Relaxed structures: LuAu

Biaxial strain was applied to LuAu in the (111) plane. Positive strain is tensile. The atoms and the rest of the lattice relaxed, so that the only stress is the imposed one.

LuAu (Pm-3m), relaxed in r2SCAN (VASP):
{"group": "Pm-3m", "cell": {"a": 3.508}, "sites": [["Au", "1a", 0, 0, 0], ["Lu", "1b", 0.5, 0.5, 0.5]]}

LuAu (Pm-3m), relaxed in SCAN (GPAW):
{"group": "Pm-3m", "cell": {"a": 3.466}, "sites": [["Au", "1a", 0, 0, 0], ["Lu", "1b", 0.5, 0.5, 0.5]]}

LuAu (Pm-3m), -1% biaxial strain in the (111) plane, relaxed in r2SCAN (VASP):
{"group": "R-3m", "cell": {"a": 4.912, "c": 6.133}, "sites": [["Au", "3a", 0, 0, 0], ["Lu", "3b", 0, 0, 0.5]]}

LuAu (Pm-3m), -1% biaxial strain in the (111) plane, relaxed in PBE (GPAW):
{"group": "R-3m", "cell": {"a": 4.953, "c": 6.189}, "sites": [["Au", "3a", 0, 0, 0], ["Lu", "3b", 0, 0, 0.5]]}

LuAu (Pm-3m), -1% biaxial strain in the (111) plane, relaxed in SCAN (GPAW):
{"group": "R-3m", "cell": {"a": 4.853, "c": 6.061}, "sites": [["Au", "3a", 0, 0, 0], ["Lu", "3b", 0, 0, 0.5]]}

LuAu (Pm-3m), -2% biaxial strain in the (111) plane, relaxed in r2SCAN (VASP):
{"group": "R-3m", "cell": {"a": 4.862, "c": 6.199}, "sites": [["Au", "3a", 0, 0, 0], ["Lu", "3b", 0, 0, 0.5]]}

LuAu (Pm-3m), -2% biaxial strain in the (111) plane, relaxed in PBE (GPAW):
{"group": "R-3m", "cell": {"a": 4.903, "c": 6.258}, "sites": [["Au", "3a", 0, 0, 0], ["Lu", "3b", 0, 0, 0.5]]}

LuAu (Pm-3m), -2% biaxial strain in the (111) plane, relaxed in SCAN (GPAW):
{"group": "R-3m", "cell": {"a": 4.804, "c": 6.128}, "sites": [["Au", "3a", 0, 0, 0], ["Lu", "3b", 0, 0, 0.5]]}

LuAu (Pm-3m), -3% biaxial strain in the (111) plane, relaxed in r2SCAN (VASP):
{"group": "R-3m", "cell": {"a": 4.813, "c": 6.282}, "sites": [["Au", "3a", 0, 0, 0], ["Lu", "3b", 0, 0, 0.5]]}

LuAu (Pm-3m), -3% biaxial strain in the (111) plane, relaxed in PBE (GPAW):
{"group": "R-3m", "cell": {"a": 4.853, "c": 6.337}, "sites": [["Au", "3a", 0, 0, 0], ["Lu", "3b", 0, 0, 0.5]]}

LuAu (Pm-3m), -3% biaxial strain in the (111) plane, relaxed in SCAN (GPAW):
{"group": "R-3m", "cell": {"a": 4.755, "c": 6.209}, "sites": [["Au", "3a", 0, 0, 0], ["Lu", "3b", 0, 0, 0.5]]}

LuAu (Pm-3m), -3% biaxial strain in the (111) plane, other dimensions held, relaxed in r2SCAN (VASP):
{"group": "R-3m", "cell": {"a": 4.813, "c": 6.077}, "sites": [["Au", "3a", 0, 0, 0], ["Lu", "3b", 0, 0, 0.5]]}

LuAu (Pm-3m), -3% biaxial strain in the (111) plane, other dimensions held, relaxed in PBE (GPAW):
{"group": "R-3m", "cell": {"a": 4.853, "c": 6.127}, "sites": [["Au", "3a", 0, 0, 0], ["Lu", "3b", 0, 0, 0.5]]}

LuAu (Pm-3m), -3% biaxial strain in the (111) plane, other dimensions held, relaxed in SCAN (GPAW):
{"group": "R-3m", "cell": {"a": 4.755, "c": 6.004}, "sites": [["Au", "3a", 0, 0, 0], ["Lu", "3b", 0, 0, 0.5]]}
